Relaxed structures: TaVO5

Films of TaVO5 with (100) faces were cut to different thicknesses. Each has the bulk's composition, and bare surfaces. The in-plane lattice was held at the bulk's, and all atoms relaxed.

TaVO5 (P4/n), relaxed in PBEsol:
{"group": "P4/n", "origin": 2, "cell": {"a": 6.801, "c": 3.973}, "sites": [["O", "2c", 0.25, 0.25, 0.2545], ["O", "8g", 0.0409, 0.7464, 0.2371], ["Ta", "2c", 0.25, 0.25, 0.7151], ["V", "2a", 0.25, 0.75, 0]]}

The (100) surface of TaVO5 (P4/n), 3.4 Å film, relaxed in PBEsol:
7
Lattice="6.8012 0 0 0 3.9731 0 0 0 15.8443" pbc="T T F"
O 3.8 0.941 6.677
O 1.783 3.106 7.52
O 0 0.959 7.922
Ta 0 2.754 7.922
V 3.401 3.963 7.922
O 5.018 3.106 8.324
O 3.001 0.941 9.167

The (100) surface of TaVO5 (P4/n), 6.8 Å film, relaxed in PBEsol:
14
Lattice="6.8012 0 0 0 3.9731 0 0 0 19.2449" pbc="T T F"
O 3.401 0.9 6.381
V 3.401 3.91 7.627
O 1.831 3.082 7.662
O 4.971 3.082 7.662
O 0 1.059 8.118
Ta 0 2.922 8.275
O 3.401 0.95 9.112
O 0 3.023 10.132
Ta 3.401 1.051 10.97
O 3.401 2.914 11.126
V 0 0.063 11.618
O 1.57 0.891 11.583
O 5.231 0.891 11.583
O 0 3.073 12.864

The (100) surface of TaVO5 (P4/n), 10.2 Å film, relaxed in PBEsol:
21
Lattice="6.8012 0 0 0 3.9731 0 0 0 22.6455" pbc="T T F"
O 3.405 1.09 6.626
O 1.849 3.12 7.589
O 4.952 3.12 7.601
V 3.4 0.008 7.775
O 0.001 1.053 7.833
Ta 0.002 2.888 8.026
O 3.394 0.795 9.365
O 0.01 2.938 9.91
O 1.383 0.897 11.332
O 5.418 0.897 11.314
Ta 3.401 1.011 11.323
O 3.401 2.851 11.323
V 0 3.929 11.323
O 6.791 2.938 12.735
O 3.407 0.795 13.28
Ta 6.8 2.888 14.619
O -0.001 1.053 14.812
V 3.401 0.008 14.871
O 1.849 3.12 15.044
O 4.952 3.12 15.057
O 3.397 1.09 16.019

The (100) surface of TaVO5 (P4/n), 13.6 Å film, relaxed in PBEsol:
28
Lattice="6.8012 0 0 0 3.9731 0 0 0 26.046" pbc="T T F"
O 3.404 0.99 6.485
O 1.843 3.085 7.607
O 4.958 3.085 7.616
V 3.4 3.942 7.686
O 0.001 1.037 7.959
Ta 0.001 2.884 8.135
O 3.395 0.874 9.23
O 0.008 2.945 10.005
Ta 3.4 1.077 11.13
O 3.4 2.915 11.216
O 1.422 0.925 11.329
O 5.38 0.926 11.312
V 0 3.972 11.427
O 6.792 3.094 12.846
O 3.41 0.879 13.2
V 3.401 0.001 14.619
O 1.979 3.048 14.717
O 4.822 3.047 14.734
O 0 1.058 14.83
Ta 0 2.896 14.916
O 3.392 1.028 16.041
O 0.006 3.099 16.817
Ta 3.399 1.089 17.911
O 3.4 2.936 18.087
V 0 0.031 18.36
O 1.558 0.888 18.439
O 5.244 0.888 18.43
O 6.798 2.983 19.561
